Gd2TlSi3 (Fddd)

The starting structure is that of Ba2AgSi3 (Fddd), with Ba replaced by Gd, and Ag replaced by Tl.

Method
VASP relaxed the atoms and the lattice in PBE+U, with PBE PAW potentials (Si, Gd, Tl_d), a 520 eV cutoff, Gaussian smearing of 0.1 eV, U = 6 eV on Gd f and 4×4×4 k-points along the computed cell's own vectors. The spins are collinear and spin–orbit coupling is left out, so no moment has an orbital part. An atom's moment is the part within a sphere round it, so the atoms' moments needn't add up to the cell's. In a test, a search of spin orders like the one below ended with antiparallel spins for three in four known antiferromagnets, and with parallel ones for seven in eight ferromagnets.

Computing times, on virtual CPUs of a shared server
Method | k-points | Work | Runs | Total CPU time
PBE+U (VASP) | 4×4×4 | 1 cell of 24 atoms, relaxed | 8 | 65 h
A total includes any relaxation, mostly from another method's geometry, and further runs for band edges, spin states, other properties or references, whose cells and meshes can differ.

The atoms moved far, or the cell changed much in shape, as it relaxed. So its bonds may not be those of the starting structure. The PBE+U formation energy is against the pure elements, each relaxed by the same method, and has no fitted corrections. In a test on known compounds, such values lay typically 0.05 eV per atom from measured enthalpies, and over 0.18 in one case of ten. It doesn't show whether the crystal is stable against other compounds.

Results
Net spin moment of the 24-atom cell: PBE+U gives 0.00 μB
Formation energy: PBE+U gives −0.311 eV/atom
Volume: PBE+U gives 22.30 Å³ per atom

In PBE+U the state given has antiparallel spins that cancel, and no gap or one of under 0.1 eV. Its spins started with sizes of 7 μB on Gd. The crystal was first relaxed from a start with parallel spins, and two other patterns of signs were then tried at that geometry. The lower lay 11 meV per atom of Gd below the first state, so it was relaxed in its turn and is the one given. The first had parallel spins, with a net moment of 57.24 μB for this cell. An order that wasn't tried may lie lower. The relaxation kept the symmetry of the atoms and their starting spins. Any distortions of under 0.02 Å were then averaged out.

Structure
The crystal is orthorhombic (Fddd). Its 24-atom cell in JSON:
{"lattice_angstrom": [[0.0, 7.9897, 8.1622], [4.1042, 0.0, 8.1622], [4.1042, 7.9897, 0.0]], "species": ["Si", "Si", "Si", "Si", "Si", "Si", "Si", "Si", "Si", "Si", "Si", "Si", "Gd", "Gd", "Gd", "Gd", "Gd", "Gd", "Gd", "Gd", "Tl", "Tl", "Tl", "Tl"], "fractional": [[0.3337, 0.6619, 0.815], [0.1894, 0.815, 0.6619], [0.815, 0.1894, 0.3337], [0.6619, 0.3337, 0.1894], [0.9163, 0.5881, 0.435], [0.0606, 0.435, 0.5881], [0.435, 0.0606, 0.9163], [0.9082, 0.5918, 0.9082], [0.6582, 0.3418, 0.6582], [0.3418, 0.6582, 0.3418], [0.5918, 0.9082, 0.5918], [0.5881, 0.9163, 0.0606], [0.1294, 0.1294, 0.3706], [0.8794, 0.8794, 0.1206], [0.1206, 0.1206, 0.8794], [0.3706, 0.3706, 0.1294], [0.6208, 0.6208, 0.3792], [0.3792, 0.3792, 0.6208], [0.6292, 0.6292, 0.8708], [0.8708, 0.8708, 0.6292], [0.0801, 0.4199, 0.0801], [0.1699, 0.8301, 0.1699], [0.4199, 0.0801, 0.4199], [0.8301, 0.1699, 0.8301]]}

Spin moments in μB, in the same order of atoms:
PBE+U: 0.02 0.02 0.02 0.02 −0.02 −0.02 −0.02 0.01 −0.01 −0.01 0.01 −0.02 6.94 −6.94 −6.94 6.94 −6.93 −6.93 6.93 6.93 0.00 0.00 0.00 0.00